Relaxed structures: Ti2CrCo

One point defect at a time was put into Ti2CrCo: Ti vacancy; Co vacancy; Ti-on-Co antisite. The perfect cell has 32 atoms. Its lattice was held, and the atoms relaxed.

Ti2CrCo (P4/mmm), relaxed in r2SCAN+rVV10:
{"group": "P4/mmm", "cell": {"a": 2.962, "c": 5.988}, "sites": [["Co", "1d", 0.5, 0.5, 0.5], ["Cr", "1c", 0.5, 0.5, 0], ["Ti", "2g", 0, 0, 0.2485]]}

A neutral Ti vacancy in Ti2CrCo (P4/mmm), 32-atom cell, spin-polarized, relaxed in r2SCAN:
{"group": "I4mm", "cell": {"a": 8.4, "c": 12.009}, "sites": [["Co", "8d", 0, 0.2477, 0.7492], ["Co", "8d", 0, 0.2553, 0.2512], ["Cr", "8d", 0, 0.2503, 0.5004], ["Cr", "8d", 0, 0.2511, 0.0008], ["Ti", "2a", 0, 0, 0.3618], ["Ti", "2a", 0, 0, 0.6247], ["Ti", "2a", 0, 0, 0.8717], ["Ti", "4b", 0, 0.5, 0.1272], ["Ti", "4b", 0, 0.5, 0.372], ["Ti", "8c", 0.2471, 0.2471, 0.1293], ["Ti", "8c", 0.2493, 0.2493, 0.3738]]}

A neutral Ti vacancy in Ti2CrCo (P4/mmm), 32-atom cell, spin-polarized, relaxed in PBEsol:
{"group": "I4mm", "cell": {"a": 8.351, "c": 11.882}, "sites": [["Co", "8d", 0, 0.249, 0.7487], ["Co", "8d", 0, 0.2552, 0.252], ["Cr", "8d", 0, 0.2358, 0.0031], ["Cr", "8d", 0, 0.2531, 0.5], ["Ti", "2a", 0, 0, 0.3653], ["Ti", "2a", 0, 0, 0.6177], ["Ti", "2a", 0, 0, 0.8634], ["Ti", "4b", 0, 0.5, 0.1236], ["Ti", "4b", 0, 0.5, 0.374], ["Ti", "8c", 0.2474, 0.2474, 0.1276], ["Ti", "8c", 0.2498, 0.2498, 0.8771]]}

A neutral Co vacancy in Ti2CrCo (P4/mmm), 32-atom cell, spin-polarized, relaxed in r2SCAN:
{"group": "I4/mmm", "cell": {"a": 8.4, "c": 12.009}, "sites": [["Co", "2b", 0, 0, 0.5], ["Co", "4c", 0, 0.5, 0], ["Co", "8h", 0.2444, 0.2444, 0.5], ["Cr", "4d", 0, 0.5, 0.25], ["Cr", "4e", 0, 0, 0.2548], ["Cr", "8f", 0.25, 0.25, 0.25], ["Ti", "16n", 0, 0.2418, 0.12], ["Ti", "16n", 0, 0.2519, 0.3769]]}

A neutral Co vacancy in Ti2CrCo (P4/mmm), 32-atom cell, spin-polarized, relaxed in PBEsol:
{"group": "I4/mmm", "cell": {"a": 8.351, "c": 11.882}, "sites": [["Co", "2b", 0, 0, 0.5], ["Co", "4c", 0, 0.5, 0], ["Co", "8h", 0.2451, 0.2451, 0.5], ["Cr", "4d", 0, 0.5, 0.25], ["Cr", "4e", 0, 0, 0.2538], ["Cr", "8f", 0.25, 0.25, 0.25], ["Ti", "16n", 0, 0.245, 0.1232], ["Ti", "16n", 0, 0.2518, 0.3744]]}

A neutral Ti-on-Co antisite in Ti2CrCo (P4/mmm), 32-atom cell, relaxed in r2SCAN:
{"group": "I4/mmm", "cell": {"a": 8.4, "c": 12.009}, "sites": [["Co", "2b", 0, 0, 0.5], ["Co", "4c", 0, 0.5, 0], ["Co", "8h", 0.2494, 0.2494, 0.5], ["Cr", "4d", 0, 0.5, 0.25], ["Cr", "4e", 0, 0, 0.2417], ["Cr", "8f", 0.25, 0.25, 0.25], ["Ti", "2a", 0, 0, 0], ["Ti", "16n", 0, 0.2475, 0.3747], ["Ti", "16n", 0, 0.2585, 0.1284]]}

A neutral Ti-on-Co antisite in Ti2CrCo (P4/mmm), 32-atom cell, relaxed in PBEsol:
{"group": "I4/mmm", "cell": {"a": 8.351, "c": 11.882}, "sites": [["Co", "2b", 0, 0, 0.5], ["Co", "4c", 0, 0.5, 0], ["Co", "8h", 0.2496, 0.2496, 0.5], ["Cr", "4d", 0, 0.5, 0.25], ["Cr", "4e", 0, 0, 0.2428], ["Cr", "8f", 0.25, 0.25, 0.25], ["Ti", "2a", 0, 0, 0], ["Ti", "16n", 0, 0.2476, 0.375], ["Ti", "16n", 0, 0.258, 0.128]]}

A neutral Ti-on-Co antisite in Ti2CrCo (P4/mmm), 32-atom cell, relaxed in r2SCAN+rVV10:
{"group": "I4/mmm", "cell": {"a": 8.379, "c": 11.975}, "sites": [["Co", "2b", 0, 0, 0.5], ["Co", "4c", 0, 0.5, 0], ["Co", "8h", 0.2493, 0.2493, 0.5], ["Cr", "4d", 0, 0.5, 0.25], ["Cr", "4e", 0, 0, 0.2418], ["Cr", "8f", 0.25, 0.25, 0.25], ["Ti", "2a", 0, 0, 0], ["Ti", "16n", 0, 0.2475, 0.3748], ["Ti", "16n", 0, 0.2584, 0.1282]]}
